Computed properties of NaYPd10 (P6/mmm)

The starting structure is that of CaPt5 (P6/mmm), with Pt replaced by Pd and Ca replaced by equal parts of Na and Y in one ordered arrangement.

Method
The geometry is from PBEsol (VASP, 450 eV cutoff) under symmetry constraints. Values from the machine-learned potential SevenNet-l3i5 follow a separate relaxation.

Computing times, on virtual CPUs of a shared server
Method | k-points | One run
PBEsol (VASP) | 7×7×4 | 3.7 min on 1 CPU
SevenNet-l3i5 | n/a | under 1 s on 1 CPU
One run is the wall time to compute the 12-atom cell from scratch, at fixed geometry with those k-points, plus any analysis of its bands, orbitals and charges, which differs between methods.

The density of states is a broadened average over interpolated bands, and can be 20% or more from the value at the Fermi level itself. The k-mesh alone can make changes of about 3% in the density of states, so its trend here is hardly resolved.

Structure
{"space_group": "P6/mmm (No. 191)", "abc_angstrom": [5.212, 5.212, 8.784], "angles": [90, 90, 120], "sites": [["Na", "1b", 0, 0, 0.5], ["Y", "1a", 0, 0, 0], ["Pd", "2c", 0.3333, 0.6667, 0], ["Pd", "6i", 0, 0.5, 0.2496], ["Pd", "2d", 0.3333, 0.6667, 0.5]]}

Properties
Property | Method and value
Formation energy (eV/atom) | PBEsol gives −0.219, SevenNet-l3i5 gives −0.253
Volume per atom (Å³) | PBEsol gives 17.22, SevenNet-l3i5 gives 18.38
Bulk modulus (GPa) | SevenNet-l3i5 gives 125
Density of states within 0.4 eV of E_F (states/eV per atom) | PBEsol gives 0.82

It has no band gap in PBEsol, and the states at the Fermi level are mainly Pd d.

Stability
At 0 K, SevenNet-l3i5 finds it unstable, with imaginary vibration at the zone centre (down to 28i cm⁻¹).